Relaxed structures: HfO2

Shear strain was applied to HfO2 between [11-20] and [1-100]. The strain is the decrease of the right angle between them, in hundredths of a radian. Only the atoms relaxed in the strained cells.

HfO2 (P3121), +1.5% shear strain between [11-20] and [1-100], relaxed in PBEsol (VASP):
9
Lattice="3.1036 5.3297 0 3.024 -5.2837 0 0 0 -6.7281" pbc="T T T"
Hf 3.073 0.023 -6.714
O 1.967 -1.107 -5.593
O 4.174 1.179 -5.616
Hf 1.507 -2.634 -4.492
O 3.028 -3.008 -3.356
O 3.067 3.057 -3.382
Hf 1.548 2.657 -2.25
O 4.157 -1.123 -1.105
O 1.989 1.14 -1.133

HfO2 (P3121), +3% shear strain between [11-20] and [1-100], relaxed in PBEsol (VASP):
9
Lattice="3.1434 5.3527 0 2.9842 -5.2608 0 0 0 -6.7281" pbc="T T T"
Hf 3.072 0.045 -6.7
O 1.956 -1.09 -5.592
O 4.182 1.207 -5.612
Hf 1.487 -2.622 -4.499
O 3.01 -2.983 -3.361
O 3.087 3.081 -3.386
Hf 1.568 2.669 -2.257
O 4.149 -1.096 -1.101
O 2 1.157 -1.133

HfO2 (P3121), +4.5% shear strain between [11-20] and [1-100], relaxed in PBEsol (VASP):
9
Lattice="3.1832 5.3757 0 2.9444 -5.2378 0 0 0 -6.7281" pbc="T T T"
Hf 3.072 0.068 -6.686
O 1.945 -1.074 -5.592
O 4.19 1.235 -5.608
Hf 1.467 -2.61 -4.506
O 2.991 -2.959 -3.366
O 3.106 3.105 -3.39
Hf 1.588 2.681 -2.263
O 4.14 -1.068 -1.096
O 2.01 1.173 -1.132
